Relaxed structures: SnPbGe2

The amount of In in SnPbGe2 was varied, by putting it in place of one Sn atom in cells of 32 and 16 atoms. In each cell the atoms and the lattice relaxed.

In substituting for Sn in SnPbGe2 (Pmm2), 12.5% In, relaxed in PBEsol:
{"group": "Fmm2", "cell": {"a": 16.591, "b": 17.787, "c": 12.971}, "sites": [["Ge", "8c", 0, 0.1267, 0.622], ["Ge", "8c", 0, 0.1292, 0.1148], ["Ge", "16e", 0.125, 0.1233, 0.5134], ["Ge", "16e", 0.1254, 0.1265, 0.0074], ["Ge", "16e", 0.2485, 0.1225, 0.1194], ["In", "4a", 0, 0, 0.2127], ["Pb", "8d", 0.1086, 0, 0.39], ["Pb", "8d", 0.1264, 0, 0.8869], ["Pb", "16e", 0.1286, 0.2472, 0.3885], ["Sn", "4a", 0, 0, 0.733], ["Sn", "8b", 0.25, 0.25, 0.2284], ["Sn", "8c", 0, 0.2493, 0.2375], ["Sn", "8d", 0.2414, 0, 0.24]]}

In substituting for Sn in SnPbGe2 (Pmm2), 25% In, relaxed in PBEsol:
16
Lattice="0 8.1975 0 -8.9028 0 0 -4.4514 -4.0987 6.5149" pbc="T T T"
Sn -2.226 2.049 0.121
Sn -6.677 6.148 0.068
Sn -2.226 6.148 0.286
In -6.677 2.049 0.534
Ge -9.006 2.049 1.718
Ge -4.348 2.049 1.718
Ge -8.835 6.148 1.683
Ge -4.519 6.148 1.683
Ge -8.953 -0.006 3.12
Ge -4.401 -0.006 3.12
Ge -8.953 4.105 3.12
Ge -4.401 4.105 3.12
Pb -11.128 -0.264 4.746
Pb -6.677 0.081 4.654
Pb -6.677 4.018 4.654
Pb -11.128 4.363 4.746
